Monoclinic Li2InBiTe4 from first principles

Li2InBiTe4 was derived from Na2YBiTe4 (P2/m) by replacing Na by Li, then replacing Y by In.

Method
Structure relaxed by r2SCAN in a DFT program. Relaxed separately: the hybrid HSE06 and PBEsol.

Computing times, on virtual CPUs of a shared AMD EPYC server
Method | k-points | One run
r2SCAN | 4×6×4 | 75 s on 1 CPU
PBEsol | 4×6×4 | 50 s on 1 CPU
r2SCAN+D3(BJ)+SOC | 4×6×4 | 1.8 min on 2 CPUs
HSE06 | 2×4×2 | 66 s on 1 CPU
HISS+SOC | 2×4×2 | 3.9 min on 2 CPUs
One run is the wall time to compute the 8-atom cell from scratch, at fixed geometry with those k-points, plus any analysis of its bands, orbitals and charges, which differs between methods. Semilocal runs correct the energies, forces and stresses of HSE06 and HISS+SOC for a coarse k-mesh, and a single run's time leaves them out.

Spin-orbit coupling is left out of the properties listed below, though the crystal holds Bi and Te. The HSE06 k-mesh is coarse, which can put its gap about 0.1 eV off.

Structure
The crystal is monoclinic (P2/m). Its primitive cell in JSON:
{"lattice_angstrom": [[0.0, -2.3849, 7.0761], [4.3231, 0.0, 0.0], [0.0, 7.5126, -0.0397]], "species": ["Li", "Li", "In", "Te", "Te", "Te", "Te", "Bi"], "fractional": [[0.0, 0.0, 0.0], [0.5, 0.5, 0.0], [0.0, 0.5, 0.5], [0.2351, 0.0, 0.7462], [0.7649, 0.0, 0.2538], [0.2411, 0.5, 0.2416], [0.7589, 0.5, 0.7584], [0.5, 0.0, 0.5]]}

Li has 6 Te at 2.98 to 3.13 Å; In has 6 Te at 3.01 to 3.05 Å; Bi has 6 Te at 3.12 Å.

Properties
Band gap (eV): r2SCAN gives 0.05, HSE06 gives 0.24, PBEsol gives 0.00
Formation energy (eV/atom): r2SCAN gives −0.630, HSE06 gives −0.604, PBEsol gives −0.516
Volume per atom (Å³): r2SCAN gives 28.68, HSE06 gives 28.17, PBEsol gives 27.32
Bulk modulus (GPa): PBEsol gives 34
Shear modulus (GPa): PBEsol gives 21
Debye temperature from elasticity (K): PBEsol gives 197

Stability
At 0 K, PBEsol finds no imaginary vibration at the zone centre.